Relaxed structures: Rb2CN2

One point defect at a time was put into Rb2CN2: N vacancy; Rb vacancy; Rb interstitial. The perfect cell has 35 atoms. Its lattice was held, and the atoms relaxed.

Rb2CN2 (C2/m), relaxed in r2SCAN:
{"group": "C2/m", "cell": {"a": 6.082, "b": 5.988, "c": 5.979, "beta": 108.53}, "sites": [["C", "2a", 0, 0, 0], ["N", "4i", 0.1545, 0, 0.1934], ["Rb", "4i", 0.1766, 0.5, 0.2874]]}

Rb2CN2 (C2/m), relaxed in PBEsol:
{"group": "C2/m", "cell": {"a": 6.019, "b": 5.935, "c": 5.947, "beta": 108.59}, "sites": [["C", "2a", 0, 0, 0], ["N", "4i", 0.1565, 0, 0.1959], ["Rb", "4i", 0.1777, 0.5, 0.2878]]}

A neutral Rb vacancy in Rb2CN2 (C2/m), 35-atom cell, spin-polarized, relaxed in r2SCAN:
34
Lattice="4.182 5.9884 5.669 3.041 -8.9825 0.0002 7.9821 0 -5.6682" pbc="T T T"
N 8.578 -0.023 -4.736
N 8.669 -5.939 -4.498
Rb 11.577 -6.113 -3.898
Rb 8.53 -2.912 -3.888
Rb 5.561 -8.86 -1.673
Rb 5.565 -3.077 -1.684
Rb 8.53 -6.037 -1.606
Rb 11.63 -3.004 -1.581
N 2.53 -2.939 -1.068
N 5.428 -0.049 -1.075
N 11.855 -0.02 -1.087
N 8.506 -3.082 -1.006
N 8.508 3.022 -1.016
N 5.52 -5.967 -0.84
C 3.056 -2.994 0.048
C 5.939 -0.014 0.047
C 9.139 3.07 0.043
C 9.138 -3.07 0.055
Rb 9.142 0.001 0.057
C 12.339 0.015 0.05
C 6.133 -5.98 0.228
N 9.77 -3.021 1.114
N 9.771 3.08 1.104
N 3.583 -3.049 1.164
N 6.422 0.021 1.184
N 6.735 -5.995 1.308
Rb 6.57 -2.982 1.586
Rb 12.79 -2.947 1.702
Rb 3.438 -0.025 1.735
Rb 6.645 3.005 1.678
Rb 6.857 0.025 4.031
Rb 3.724 2.983 4.179
N 6.597 -2.986 4.457
C 7.203 -3.002 5.535

A neutral Rb vacancy in Rb2CN2 (C2/m), 35-atom cell, spin-polarized, relaxed in PBEsol:
34
Lattice="4.1311 5.9347 5.631 3.0097 -8.902 -0.004 7.9076 0 -5.6468" pbc="T T T"
N 8.508 -0.027 -4.708
N 8.605 -5.894 -4.465
Rb 8.545 -8.858 -3.948
Rb 11.467 -6.063 -3.89
Rb 8.457 -2.885 -3.873
Rb 5.5 -8.774 -1.674
Rb 5.501 -3.05 -1.686
Rb 8.423 -5.979 -1.615
Rb 11.514 -2.975 -1.585
N 2.505 -2.921 -1.083
N 5.353 -0.041 -1.094
N 11.719 -0.014 -1.097
N 8.407 -3.057 -1.024
N 8.407 3 -1.033
N 5.449 -5.908 -0.851
C 3.025 -2.967 0.044
C 9.045 -3.046 0.041
C 5.875 -0.013 0.03
Rb 9.045 0 0.037
C 12.214 0.013 0.042
C 9.044 3.046 0.03
C 6.064 -5.925 0.223
N 9.682 -2.999 1.104
N 9.682 3.056 1.096
N 3.545 -3.014 1.17
N 6.37 0.014 1.169
N 6.67 -5.944 1.308
Rb 6.502 -2.961 1.57
Rb 3.413 -0.019 1.729
Rb 6.575 2.976 1.657
Rb 6.768 0.019 3.99
Rb 3.68 2.962 4.148
N 6.522 -2.958 4.406
C 7.127 -2.977 5.491

A neutral Rb interstitial in Rb2CN2 (C2/m), 35-atom cell, spin-polarized, relaxed in r2SCAN:
36
Lattice="4.182 5.9884 5.669 3.041 -8.9825 0.0002 7.9821 0 -5.6682" pbc="T T T"
C 8.561 0.36 -4.805
N 8.429 -5.955 -4.501
Rb 11.501 -5.746 -4.184
N 9.011 -0.362 -3.914
Rb 8.285 -3.237 -3.693
Rb 4.731 -2.86 -2.096
Rb 11.431 -3.189 -1.885
Rb 8.631 -6.286 -1.715
Rb 5.544 -8.737 -1.552
Rb 8.659 -0.467 -1.271
N 8.492 2.855 -1.267
N 5.489 -5.451 -1.241
N 5.543 -0.3 -1.177
N 11.714 -0.499 -1.068
N 8.792 -3.442 -0.865
Rb 11.668 4.45 -0.819
C 2.427 -3.058 -0.353
C 6.029 -6.045 -0.304
C 9.07 2.945 -0.182
N 3.126 -7.981 -0.058
C 6.127 -0.038 -0.117
C 12.17 -0.222 0.046
C 9.347 -3.145 0.201
N 6.591 -6.641 0.613
N 3.084 -3.115 0.686
Rb 6.411 -3.137 0.69
N 6.718 0.171 0.942
N 9.696 3.051 0.88
N 9.886 -2.866 1.271
Rb 6.27 3.109 1.41
Rb 3.863 -0.595 1.505
Rb 12.801 -2.864 1.559
Rb 9.659 0.101 1.682
Rb 3.019 1.844 3.306
Rb 6.63 0.024 3.883
N 5.999 2.987 4.24

A neutral Rb interstitial in Rb2CN2 (C2/m), 35-atom cell, spin-polarized, relaxed in PBEsol:
36
Lattice="4.1311 5.9347 5.631 3.0097 -8.902 -0.004 7.9076 0 -5.6468" pbc="T T T"
C 8.439 0.347 -4.836
N 8.334 -5.923 -4.485
Rb 11.255 -5.746 -4.179
N 8.879 -0.327 -3.894
Rb 8.278 -3.224 -3.705
Rb 10.623 1.788 -2.404
Rb 4.884 -2.83 -2.097
Rb 11.352 -3.145 -1.828
Rb 8.472 -6.206 -1.697
Rb 5.504 -8.619 -1.616
N 5.378 -5.465 -1.268
Rb 8.511 -0.54 -1.275
N 5.452 -0.232 -1.193
N 8.288 2.861 -1.222
N 11.564 -0.426 -1.123
N 8.623 -3.411 -0.913
C 5.922 -5.992 -0.287
C 2.61 -2.997 -0.276
N 3.052 -7.958 -0.155
C 8.963 2.944 -0.186
C 6.046 -0.024 -0.121
C 12.023 -0.199 0.008
C 9.209 -3.125 0.146
N 6.5 -6.52 0.671
Rb 6.328 -3.19 0.801
N 3.156 -3.098 0.83
N 9.683 3.032 0.826
N 6.649 0.138 0.948
N 9.783 -2.843 1.204
Rb 6.235 3.062 1.42
Rb 12.671 -2.855 1.521
Rb 3.801 -0.531 1.476
Rb 9.544 0.114 1.628
Rb 6.54 0.052 3.828
N 6.229 3.045 4.227
Rb 3.806 4.28 4.78
